Trigonal Hf2Ni3CuGa2 from first principles

The starting structure is a calculated one from the Open Quantum Materials Database.

r2SCAN: meta-GGA DFT (VASP), gave the structure
PBEsol: plane-wave DFT (VASP), relaxed for itself
PET-OMat-S: machine-learned potential, relaxed for itself

Computing times, on virtual CPUs of a shared Intel Xeon server
Method | k-points | One run
r2SCAN (VASP) | 12×12×5 | not given
r2SCAN (GPAW) | 12×12×5 | 4.1 min on 8 CPUs
PBEsol (VASP) | 12×12×5 | not given
TASK (VASP) | 12×12×5 | not given
PET-OMat-S | n/a | under 1 s on 1 CPU
One run is the wall time to compute the 8-atom cell from scratch, at fixed geometry with those k-points, plus any analysis of its bands, orbitals and charges, which differs between methods.

The properties listed below are for a state with no moment on Ni. The density of states is a broadened average over interpolated bands, and can be 20% or more from the value at the Fermi level itself. The k-mesh alone can make changes of about 3% in the density of states, so its trend here is hardly resolved.

The crystal is trigonal (P3m1). Its primitive cell in extended XYZ format, in Å:
8
Lattice="0 2.0349 -3.5245 0 2.0349 3.5245 7.957 0 0" pbc="T T T"
Ni 2.61 0 0
Ni 5.257 0 0
Ni 1.22 2.035 1.175
Cu 6.599 2.035 1.175
Ga 1.939 2.035 -1.175
Ga 5.772 2.035 -1.175
Hf 0.006 0 0
Hf 3.88 2.035 1.175

Method | Formation energy (eV/atom) | Volume per atom (Å³) | Bulk modulus (GPa) | Density of states at E_F (states/eV per atom)
r2SCAN | −0.558 | 14.27 | n/a | 0.37
PBEsol | −0.562 | 14.10 | n/a | 0.46
PET-OMat-S | −0.519 | 14.63 | 147 | n/a

It has no band gap in r2SCAN, and the states at the Fermi level are mainly Ni d and Hf d.

At 0 K, PET-OMat-S finds no imaginary vibration in a supercell of 32 atoms.